Monoclinic CaTlAlN2 from first principles

This crystal was derived from CaTlInN2 (Cm; itself made from CaIn2N2 by substitution) by replacing In by Al.

The geometry is from PBEsol (VASP, 520 eV cutoff) under symmetry constraints.

Computing times, on virtual CPUs of a shared server
Method | k-points | One run
PBEsol (VASP) | 9×9×4 | 86 s on 1 CPU
One run is the wall time to compute the 5-atom cell from scratch, at fixed geometry with those k-points, plus any analysis of its bands, orbitals and charges, which differs between methods.

A machine-learned potential finds that this structure, once disturbed, distorts and gains at least 73 meV per atom. The relaxed crystal lies within 0.1 Å of the higher symmetry R3m. In a test of crystals so near a higher symmetry, about one in twenty had stopped over 1 meV per atom short of its minimum. Spin-orbit coupling is left out of the properties listed below, though the crystal holds Tl.

data_CaTlAlN2
_symmetry_space_group_name_H-M 'Cm'
_symmetry_Int_Tables_number 8
_cell_length_a 5.681
_cell_length_b 3.274
_cell_length_c 7.963
_cell_angle_alpha 90
_cell_angle_beta 103.46
_cell_angle_gamma 90
loop_
_atom_site_label
_atom_site_fract_x
_atom_site_fract_y
_atom_site_fract_z
N1 0.4111 0 0.7375
N2 0.6088 0 0.3223
Ca1 0.9952 0 0.4852
Al1 0.7698 0 0.8166
Tl1 0.215 0 0.1383

Ca has 3 N at 2.27 to 2.28 Å; Al has 3 N at 1.99 Å; Tl has 3 N at 2.37 Å.

Property | PBEsol
Band gap (eV) | 1.44
Formation energy (eV/atom) | −0.554
Volume per atom (Å³) | 14.41

In PBEsol the gap is nearly direct; the valence edge is mainly N p. The machine-learned potential PET-OMat-S has no result, as it relaxes the crystal to another structure.